Crystal record: Cu2TaNbO6 (C2/m)

Cu2TaNbO6 was built from CuNbO3 (C2/m) by replacing 50% of the Nb by Ta in an ordered pattern.

Method
We optimised the atoms and lattice with plane-wave HSE06 in our DFT code, keeping the symmetry. We then ran PBEsol+U (VASP; U = 7 eV on Cu d) on the result. For comparison we relaxed it with r2SCAN (our DFT code).

Computing times, on virtual CPUs of a shared AMD EPYC server
Method | k-points | One run
HSE06 (our DFT code) | 3×3×3 | 56 s on 2 CPUs
r2SCAN (our DFT code) | 4×4×3 | 60 s on 1 CPU
PBEsol+U (VASP) | 4×4×3 | not given
r2SCAN+D3(BJ) (our DFT code) | 4×4×3 | 37 s on 1 CPU
rMGGAC (VASP) | 4×4×3 | not given
RS-DDH (our DFT code) | 2×2×2 | 63 s on 1 CPU
One run is the wall time to compute the 20-atom cell from scratch, at fixed geometry with those k-points, plus any analysis of its bands, orbitals and charges, which differs between methods. One run of RS-DDH (our DFT code) leaves out the run for its permittivity. Semilocal runs correct the energies, forces and stresses of HSE06 (our DFT code) for a coarse k-mesh, and a single run's time leaves them out.

The HSE06 k-mesh is coarse, which can put its gap about 0.05 eV off.

Properties
Method | Band gap (eV) | Formation energy (eV/atom) | Volume per atom (Å³)
HSE06 | 2.62 | −2.131 | 14.10
r2SCAN | 1.46 | −2.207 | 13.77
PBEsol+U | 2.10 | n/a | n/a

Stability
At 0 K, HSE06 finds no imaginary vibration at the zone centre. Its HSE06 energy of mixing from CuNbO3 and CuTaO3 in the C2/m structure is +3 meV/atom.

Structure
{"space_group": "C2/m (No. 12)", "abc_angstrom": [9.568, 8.554, 6.898], "angles": [90, 92.18, 90], "sites": [["O", "4i", 0.1311, 0, 0.5552], ["O", "4i", 0.3011, 0, 0.0374], ["O", "8j", 0.089, 0.1628, 0.2482], ["O", "8j", 0.3674, 0.1619, 0.3954], ["Cu", "4g", 0, 0.166, 0], ["Cu", "4i", 0.7785, 0, 0.2038], ["Nb", "4h", 0, 0.202, 0.5], ["Ta", "4i", 0.2434, 0, 0.2819]]}

Ta has 6 O at 1.79 to 2.20 Å; Nb has 6 O at 1.85 to 2.16 Å.